Relaxed structures: Si2CGe

The amount of N in Si2CGe was varied, by putting it in place of one C atom in cells of 36 and 16 atoms. In each cell the atoms and the lattice relaxed.

N substituting for C in Si2CGe (P3m1), 11.1% N, relaxed in PBE (VASP):
{"group": "R3m", "cell": {"a": 10.44, "c": 17.772}, "sites": [["C", "3a", 0, 0, 0.5111], ["C", "3a", 0, 0, 0.8464], ["C", "18c", 0.0046, 0.336, 0.5132], ["Ge", "9b", 0.2168, 0.1084, 0.0125], ["Ge", "9b", 0.2208, 0.4416, 0.01], ["Ge", "9b", 0.2216, 0.1108, 0.6761], ["N", "3a", 0, 0, 0.1831], ["Si", "3a", 0, 0, 0.0801], ["Si", "3a", 0, 0, 0.4027], ["Si", "3a", 0, 0, 0.7384], ["Si", "9b", 0.2166, 0.4331, 0.8753], ["Si", "9b", 0.2213, 0.1107, 0.5417], ["Si", "9b", 0.222, 0.111, 0.8769], ["Si", "18c", 0.0004, 0.332, 0.7386]]}
